Relaxed structures: LiLa2FeO6

In LiLa2FeO6, one Fe atom in 4 was replaced by Pt, Au or Bi. All runs used one cell of 40 atoms, in which the atoms and the lattice relaxed.

LiLa2FeO6 (R-3), spin-polarized, not the ground state, relaxed in r2SCAN0:
{"group": "R-3", "cell": {"a": 5.417, "c": 13.047}, "sites": [["Fe", "3b", 0, 0, 0.5], ["La", "6c", 0, 0, 0.2498], ["Li", "3a", 0, 0, 0], ["O", "18f", 0.019, 0.5547, 0.2466]]}

Pt substituting for Fe in LiLa2FeO6 (R-3), 1 in 4, spin-polarized, not the ground state, relaxed in r2SCAN:
{"group": "R-3", "cell": {"a": 10.983, "c": 13.159}, "sites": [["Fe", "9d", 0, 0.5, 0.5], ["La", "6c", 0, 0, 0.2516], ["La", "18f", 0.0083, 0.5047, 0.751], ["Li", "3a", 0, 0, 0], ["Li", "9e", 0, 0.5, 0], ["O", "18f", 0.0037, 0.7247, 0.7613], ["O", "18f", 0.0175, 0.2314, 0.7469], ["O", "18f", 0.0463, 0.1655, 0.4161], ["O", "18f", 0.0717, 0.8961, 0.9139], ["Pt", "3b", 0, 0, 0.5]]}

Pt substituting for Fe in LiLa2FeO6 (R-3), 1 in 4, spin-polarized, not the ground state, relaxed in PBEsol:
{"group": "R-3", "cell": {"a": 10.907, "c": 13.046}, "sites": [["Fe", "9d", 0, 0.5, 0.5], ["La", "6c", 0, 0, 0.2523], ["La", "18f", 0.0104, 0.5069, 0.7513], ["Li", "3a", 0, 0, 0], ["Li", "9e", 0, 0.5, 0], ["O", "18f", 0.0016, 0.7239, 0.7624], ["O", "18f", 0.0176, 0.2313, 0.7457], ["O", "18f", 0.0431, 0.1647, 0.4149], ["O", "18f", 0.0733, 0.8982, 0.9146], ["Pt", "3b", 0, 0, 0.5]]}

Pt substituting for Fe in LiLa2FeO6 (R-3), 1 in 4, spin-polarized, not the ground state, relaxed in r2SCAN+rVV10:
{"group": "R-3", "cell": {"a": 10.93, "c": 13.11}, "sites": [["Fe", "9d", 0, 0.5, 0.5], ["La", "6c", 0, 0, 0.2513], ["La", "18f", 0.008, 0.5045, 0.751], ["Li", "3a", 0, 0, 0], ["Li", "9e", 0, 0.5, 0], ["O", "18f", 0.0034, 0.726, 0.7607], ["O", "18f", 0.0167, 0.2326, 0.7468], ["O", "18f", 0.0483, 0.1663, 0.416], ["O", "18f", 0.0725, 0.8976, 0.9139], ["Pt", "3b", 0, 0, 0.5]]}

Pt substituting for Fe in LiLa2FeO6 (R-3), 1 in 4, spin-polarized, not the ground state, relaxed in r2SCAN0:
{"group": "R-3", "cell": {"a": 10.919, "c": 13.142}, "sites": [["Fe", "9d", 0, 0.5, 0.5], ["La", "6c", 0, 0, 0.2519], ["La", "18f", 0.0081, 0.5048, 0.7505], ["Li", "3a", 0, 0, 0], ["Li", "9e", 0, 0.5, 0], ["O", "18f", 0.0042, 0.7264, 0.7614], ["O", "18f", 0.017, 0.2328, 0.7481], ["O", "18f", 0.045, 0.1616, 0.4142], ["O", "18f", 0.0726, 0.8963, 0.914], ["Pt", "3b", 0, 0, 0.5]]}

Pt substituting for Fe in LiLa2FeO6 (R-3), 1 in 4, spin-polarized, not the ground state, relaxed in HSE06:
{"group": "R-3", "cell": {"a": 10.972, "c": 13.166}, "sites": [["Fe", "9d", 0, 0.5, 0.5], ["La", "6c", 0, 0, 0.2532], ["La", "18f", 0.0094, 0.5059, 0.7506], ["Li", "3a", 0, 0, 0], ["Li", "9e", 0, 0.5, 0], ["O", "18f", 0.0035, 0.7237, 0.7627], ["O", "18f", 0.0182, 0.2307, 0.7475], ["O", "18f", 0.041, 0.1606, 0.4138], ["O", "18f", 0.0719, 0.8947, 0.9146], ["Pt", "3b", 0, 0, 0.5]]}

Au substituting for Fe in LiLa2FeO6 (R-3), 1 in 4, spin-polarized, not the ground state, relaxed in r2SCAN:
{"group": "R-3", "cell": {"a": 10.997, "c": 13.173}, "sites": [["Au", "3b", 0, 0, 0.5], ["Fe", "9d", 0, 0.5, 0.5], ["La", "6c", 0, 0, 0.2515], ["La", "18f", 0.0094, 0.5067, 0.7511], ["Li", "3a", 0, 0, 0], ["Li", "9e", 0, 0.5, 0], ["O", "18f", 0.0042, 0.7257, 0.7608], ["O", "18f", 0.0167, 0.2313, 0.7479], ["O", "18f", 0.0442, 0.1651, 0.4149], ["O", "18f", 0.0714, 0.8955, 0.9142]]}

Au substituting for Fe in LiLa2FeO6 (R-3), 1 in 4, spin-polarized, not the ground state, relaxed in PBEsol:
{"group": "R-3", "cell": {"a": 10.924, "c": 13.055}, "sites": [["Au", "3b", 0, 0, 0.5], ["Fe", "9d", 0, 0.5, 0.5], ["La", "6c", 0, 0, 0.2522], ["La", "18f", 0.0113, 0.5087, 0.7514], ["Li", "3a", 0, 0, 0], ["Li", "9e", 0, 0.5, 0], ["O", "18f", 0.0023, 0.7248, 0.7617], ["O", "18f", 0.0169, 0.231, 0.7467], ["O", "18f", 0.0416, 0.1651, 0.4143], ["O", "18f", 0.0725, 0.8972, 0.9148]]}

Au substituting for Fe in LiLa2FeO6 (R-3), 1 in 4, spin-polarized, not the ground state, relaxed in r2SCAN+rVV10:
{"group": "R-3", "cell": {"a": 10.945, "c": 13.126}, "sites": [["Au", "3b", 0, 0, 0.5], ["Fe", "9d", 0, 0.5, 0.5], ["La", "6c", 0, 0, 0.2512], ["La", "18f", 0.009, 0.5064, 0.751], ["Li", "3a", 0, 0, 0], ["Li", "9e", 0, 0.5, 0], ["O", "18f", 0.0039, 0.727, 0.7602], ["O", "18f", 0.0159, 0.2324, 0.7478], ["O", "18f", 0.0462, 0.1659, 0.4148], ["O", "18f", 0.0721, 0.897, 0.9142]]}

Au substituting for Fe in LiLa2FeO6 (R-3), 1 in 4, spin-polarized, not the ground state, relaxed in r2SCAN0:
{"group": "R-3", "cell": {"a": 10.937, "c": 13.12}, "sites": [["Au", "3b", 0, 0, 0.5], ["Fe", "9d", 0, 0.5, 0.5], ["La", "6c", 0, 0, 0.2512], ["La", "18f", 0.0082, 0.5053, 0.7508], ["Li", "3a", 0, 0, 0], ["Li", "9e", 0, 0.5, 0], ["O", "18f", 0.0053, 0.7268, 0.7603], ["O", "18f", 0.0167, 0.2322, 0.7485], ["O", "18f", 0.0462, 0.1644, 0.4156], ["O", "18f", 0.0714, 0.8952, 0.9137]]}

Au substituting for Fe in LiLa2FeO6 (R-3), 1 in 4, spin-polarized, not the ground state, relaxed in HSE06:
{"group": "R-3", "cell": {"a": 10.991, "c": 13.144}, "sites": [["Au", "3b", 0, 0, 0.5], ["Fe", "9d", 0, 0.5, 0.5], ["La", "6c", 0, 0, 0.2522], ["La", "18f", 0.0093, 0.5064, 0.7509], ["Li", "3a", 0, 0, 0], ["Li", "9e", 0, 0.5, 0], ["O", "18f", 0.0048, 0.7243, 0.7614], ["O", "18f", 0.0177, 0.2301, 0.7481], ["O", "18f", 0.0423, 0.1634, 0.4152], ["O", "18f", 0.0704, 0.8935, 0.9142]]}

Bi substituting for Fe in LiLa2FeO6 (R-3), 1 in 4, spin-polarized, not the ground state, relaxed in r2SCAN:
{"group": "R-3", "cell": {"a": 11.068, "c": 13.321}, "sites": [["Bi", "3b", 0, 0, 0.5], ["Fe", "9d", 0, 0.5, 0.5], ["La", "6c", 0, 0, 0.2487], ["La", "18f", 0.0138, 0.5085, 0.7501], ["Li", "3a", 0, 0, 0], ["Li", "9e", 0, 0.5, 0], ["O", "18f", 0.0012, 0.721, 0.7673], ["O", "18f", 0.023, 0.2312, 0.7447], ["O", "18f", 0.0397, 0.1687, 0.4114], ["O", "18f", 0.0755, 0.8998, 0.9143]]}

Bi substituting for Fe in LiLa2FeO6 (R-3), 1 in 4, spin-polarized, not the ground state, relaxed in PBEsol:
{"group": "R-3", "cell": {"a": 10.996, "c": 13.214}, "sites": [["Bi", "3b", 0, 0, 0.5], ["Fe", "9d", 0, 0.5, 0.5], ["La", "6c", 0, 0, 0.2491], ["La", "18f", 0.0156, 0.5107, 0.7503], ["Li", "3a", 0, 0, 0], ["Li", "9e", 0, 0.5, 0], ["O", "18f", 0.0008, 0.28, 0.2314], ["O", "18f", 0.0236, 0.2309, 0.7434], ["O", "18f", 0.0373, 0.1691, 0.4103], ["O", "18f", 0.0766, 0.9015, 0.9148]]}

Bi substituting for Fe in LiLa2FeO6 (R-3), 1 in 4, spin-polarized, not the ground state, relaxed in r2SCAN+rVV10:
{"group": "R-3", "cell": {"a": 11.017, "c": 13.262}, "sites": [["Bi", "3b", 0, 0, 0.5], ["Fe", "9d", 0, 0.5, 0.5], ["La", "6c", 0, 0, 0.2486], ["La", "18f", 0.0137, 0.5084, 0.7501], ["Li", "3a", 0, 0, 0], ["Li", "9e", 0, 0.5, 0], ["O", "18f", 0.001, 0.7222, 0.7666], ["O", "18f", 0.0221, 0.2321, 0.7446], ["O", "18f", 0.0413, 0.1695, 0.4113], ["O", "18f", 0.076, 0.9009, 0.9143]]}

Bi substituting for Fe in LiLa2FeO6 (R-3), 1 in 4, spin-polarized, not the ground state, relaxed in r2SCAN0:
{"group": "R-3", "cell": {"a": 11.011, "c": 13.255}, "sites": [["Bi", "3b", 0, 0, 0.5], ["Fe", "9d", 0, 0.5, 0.5], ["La", "6c", 0, 0, 0.2489], ["La", "18f", 0.0127, 0.5071, 0.75], ["Li", "3a", 0, 0, 0], ["Li", "9e", 0, 0.5, 0], ["O", "18f", 0.0024, 0.722, 0.7666], ["O", "18f", 0.0229, 0.2319, 0.7455], ["O", "18f", 0.0413, 0.1679, 0.4121], ["O", "18f", 0.0753, 0.8991, 0.9139]]}

Bi substituting for Fe in LiLa2FeO6 (R-3), 1 in 4, spin-polarized, not the ground state, relaxed in HSE06:
{"group": "R-3", "cell": {"a": 11.057, "c": 13.298}, "sites": [["Bi", "3b", 0, 0, 0.5], ["Fe", "9d", 0, 0.5, 0.5], ["La", "6c", 0, 0, 0.2494], ["La", "18f", 0.0136, 0.5079, 0.7499], ["Li", "3a", 0, 0, 0], ["Li", "9e", 0, 0.5, 0], ["O", "18f", 0.0018, 0.7196, 0.7681], ["O", "18f", 0.0242, 0.2303, 0.7448], ["O", "18f", 0.0383, 0.1673, 0.4116], ["O", "18f", 0.0746, 0.8979, 0.9142]]}
